Computed properties of TaVP2 (R-3m)

This crystal was derived from TaNbP2 (R-3m; itself made from NbN by substitution) by replacing Nb by V.

Method
The geometry is from PBEsol (VASP, 500 eV cutoff) under symmetry constraints. Values from the machine-learned potential PET-OMat-S follow a separate relaxation.

Computing times, on virtual CPUs of a shared server
Method | k-points | One run
PBEsol (VASP) | 11×11×11 | 3.6 min on 1 CPU
PET-OMat-S | n/a | under 1 s on 1 CPU
One run is the wall time to compute the 4-atom cell from scratch, at fixed geometry with those k-points, plus any analysis of its bands, orbitals and charges, which differs between methods.

A machine-learned potential finds that this structure, once disturbed, distorts and gains at least 207 meV per atom. The density of states is a broadened average over interpolated bands, and can be 20% or more from the value at the Fermi level itself. The formation energy's elemental references include orthorhombic P. The Fermi velocity is from interpolated bands, which at times puts it 10 to 20% too low. Bulk TaVP2 was computed with parallel spins. At its relaxed geometry under PBEsol, the lower of two antiparallel starts ends within 15 meV per magnetic atom, so the true order is left open.

Structure
{"space_group": "R-3m (No. 166, hexagonal axes)", "abc_angstrom": [3.477, 3.477, 16.778], "angles": [90, 90, 120], "sites": [["P", "6c", 0, 0, 0.2558], ["V", "3a", 0, 0, 0], ["Ta", "3b", 0, 0, 0.5]]}

Properties
Property | PBEsol | PET-OMat-S
Formation energy (eV/atom) | −0.524 | −0.462
Spin moment per atom (μB) | 0.11 | n/a
Volume per atom (Å³) | 14.64 | 15.29
Bulk modulus (GPa) | n/a | 136
Density of states at E_F (states/eV per atom) | 0.97 | n/a
Mean Fermi velocity (10⁵ m/s) | 3.6 | n/a

It has no band gap in PBEsol, and the states at the Fermi level are mainly V d and Ta d.

Stability
At 0 K, PET-OMat-S finds it unstable, with imaginary vibration at the zone centre (down to 106i cm⁻¹).